Relaxed structures: Cd4Se3Te

One point defect at a time was put into Cd4Se3Te: Cd-on-Te antisite (site 1 of 2); Cd interstitial. The perfect cell has 48 atoms. Its lattice was held, and the atoms relaxed.

Cd4Se3Te (P3m1), relaxed in r2SCAN:
{"group": "P3m1", "cell": {"a": 4.415, "c": 28.802}, "sites": [["Cd", "1a", 0, 0, 0.1289], ["Cd", "1a", 0, 0, 0.3709], ["Cd", "1a", 0, 0, 0.6131], ["Cd", "1a", 0, 0, 0.8872], ["Cd", "1b", "1/3", "2/3", 0.0079], ["Cd", "1b", "1/3", "2/3", 0.2499], ["Cd", "1b", "1/3", "2/3", 0.4919], ["Cd", "1b", "1/3", "2/3", 0.7505], ["Se", "1a", 0, 0, 0.2214], ["Se", "1a", 0, 0, 0.4634], ["Se", "1a", 0, 0, 0.9793], ["Se", "1b", "1/3", "2/3", 0.1004], ["Se", "1b", "1/3", "2/3", 0.3424], ["Se", "1b", "1/3", "2/3", 0.5844], ["Te", "1a", 0, 0, 0.7118], ["Te", "1b", "1/3", "2/3", 0.8485]]}

Cd4Se3Te (P3m1), relaxed in PBEsol:
{"group": "P3m1", "cell": {"a": 4.372, "c": 28.585}, "sites": [["Cd", "1a", 0, 0, 0.1127], ["Cd", "1a", 0, 0, 0.3869], ["Cd", "1a", 0, 0, 0.6291], ["Cd", "1a", 0, 0, 0.871], ["Cd", "1c", "2/3", "1/3", 0.2493], ["Cd", "1c", "2/3", "1/3", 0.5081], ["Cd", "1c", "2/3", "1/3", 0.75], ["Cd", "1c", "2/3", "1/3", 0.9921], ["Se", "1a", 0, 0, 0.021], ["Se", "1a", 0, 0, 0.5365], ["Se", "1a", 0, 0, 0.7787], ["Se", "1c", "2/3", "1/3", 0.4155], ["Se", "1c", "2/3", "1/3", 0.6576], ["Se", "1c", "2/3", "1/3", 0.8998], ["Te", "1a", 0, 0, 0.2883], ["Te", "1c", "2/3", "1/3", 0.1518]]}

A neutral Cd-on-Te antisite (site 1 of 2) in Cd4Se3Te (P3m1), 48-atom cell, spin-polarized, relaxed in r2SCAN:
{"group": "P31m", "cell": {"a": 7.647, "c": 28.802}, "sites": [["Cd", "1a", 0, 0, 0.1293], ["Cd", "1a", 0, 0, 0.3711], ["Cd", "1a", 0, 0, 0.6055], ["Cd", "1a", 0, 0, 0.7015], ["Cd", "1a", 0, 0, 0.8906], ["Cd", "2b", "1/3", "2/3", 0.1299], ["Cd", "2b", "1/3", "2/3", 0.3692], ["Cd", "2b", "1/3", "2/3", 0.6121], ["Cd", "2b", "1/3", "2/3", 0.8891], ["Cd", "3c", 0, 0.6636, 0.4897], ["Cd", "3c", 0, 0.6656, 0.0095], ["Cd", "3c", 0, 0.6674, 0.2498], ["Cd", "3c", 0, 0.6803, 0.7532], ["Se", "1a", 0, 0, 0.2215], ["Se", "1a", 0, 0, 0.4638], ["Se", "1a", 0, 0, 0.9816], ["Se", "2b", "1/3", "2/3", 0.222], ["Se", "2b", "1/3", "2/3", 0.4617], ["Se", "2b", "1/3", "2/3", 0.9805], ["Se", "3c", 0, 0.6601, 0.5826], ["Se", "3c", 0, 0.6662, 0.1014], ["Se", "3c", 0, 0.6679, 0.3422], ["Te", "2b", "1/3", "2/3", 0.7128], ["Te", "3c", 0, 0.6684, 0.8504]]}

A neutral Cd-on-Te antisite (site 1 of 2) in Cd4Se3Te (P3m1), 48-atom cell, spin-polarized, relaxed in PBEsol:
{"group": "P31m", "cell": {"a": 7.573, "c": 28.585}, "sites": [["Cd", "1a", 0, 0, 0.1292], ["Cd", "1a", 0, 0, 0.3714], ["Cd", "1a", 0, 0, 0.6052], ["Cd", "1a", 0, 0, 0.701], ["Cd", "1a", 0, 0, 0.8907], ["Cd", "2b", "1/3", "2/3", 0.1298], ["Cd", "2b", "1/3", "2/3", 0.3693], ["Cd", "2b", "1/3", "2/3", 0.6128], ["Cd", "2b", "1/3", "2/3", 0.8887], ["Cd", "3c", 0, 0.6634, 0.4901], ["Cd", "3c", 0, 0.6653, 0.0092], ["Cd", "3c", 0, 0.6675, 0.2498], ["Cd", "3c", 0, 0.6809, 0.7532], ["Se", "1a", 0, 0, 0.2213], ["Se", "1a", 0, 0, 0.4641], ["Se", "1a", 0, 0, 0.9815], ["Se", "2b", "1/3", "2/3", 0.2219], ["Se", "2b", "1/3", "2/3", 0.4618], ["Se", "2b", "1/3", "2/3", 0.9801], ["Se", "3c", 0, 0.6601, 0.5829], ["Se", "3c", 0, 0.6661, 0.1011], ["Se", "3c", 0, 0.668, 0.3422], ["Te", "2b", "1/3", "2/3", 0.7129], ["Te", "3c", 0, 0.6689, 0.8501]]}

A neutral Cd interstitial in Cd4Se3Te (P3m1), 48-atom cell, relaxed in r2SCAN:
{"group": "P31m", "cell": {"a": 7.647, "c": 28.802}, "sites": [["Cd", "1a", 0, 0, 0.6617], ["Cd", "3c", 0, 0.3185, 0.755], ["Cd", "3c", 0, 0.333, 0.0098], ["Cd", "3c", 0, 0.3335, 0.249], ["Cd", "3c", 0, 0.3378, 0.488], ["Cd", "3c", 0, 0.6667, 0.1294], ["Cd", "3c", 0, 0.6674, 0.8904], ["Cd", "3c", 0, 0.6677, 0.3685], ["Cd", "3c", 0, 0.6754, 0.6086], ["Se", "3c", 0, 0.3333, 0.1017], ["Se", "3c", 0, 0.3341, 0.341], ["Se", "3c", 0, 0.3481, 0.5805], ["Se", "3c", 0, 0.6663, 0.9819], ["Se", "3c", 0, 0.6668, 0.2214], ["Se", "3c", 0, 0.6703, 0.4607], ["Te", "3c", 0, 0.333, 0.8522], ["Te", "3c", 0, 0.6504, 0.714]]}

A neutral Cd interstitial in Cd4Se3Te (P3m1), 48-atom cell, relaxed in PBEsol:
{"group": "P31m", "cell": {"a": 7.573, "c": 28.585}, "sites": [["Cd", "1a", 0, 0, 0.662], ["Cd", "3c", 0, 0.3149, 0.7546], ["Cd", "3c", 0, 0.3329, 0.0094], ["Cd", "3c", 0, 0.3335, 0.2491], ["Cd", "3c", 0, 0.3368, 0.4886], ["Cd", "3c", 0, 0.6667, 0.1293], ["Cd", "3c", 0, 0.6674, 0.3689], ["Cd", "3c", 0, 0.6678, 0.89], ["Cd", "3c", 0, 0.6706, 0.6098], ["Se", "3c", 0, 0.3333, 0.1012], ["Se", "3c", 0, 0.3339, 0.3412], ["Se", "3c", 0, 0.3436, 0.5813], ["Se", "3c", 0, 0.6662, 0.9812], ["Se", "3c", 0, 0.6668, 0.2213], ["Se", "3c", 0, 0.6695, 0.4612], ["Te", "3c", 0, 0.3332, 0.8514], ["Te", "3c", 0, 0.6478, 0.7135]]}
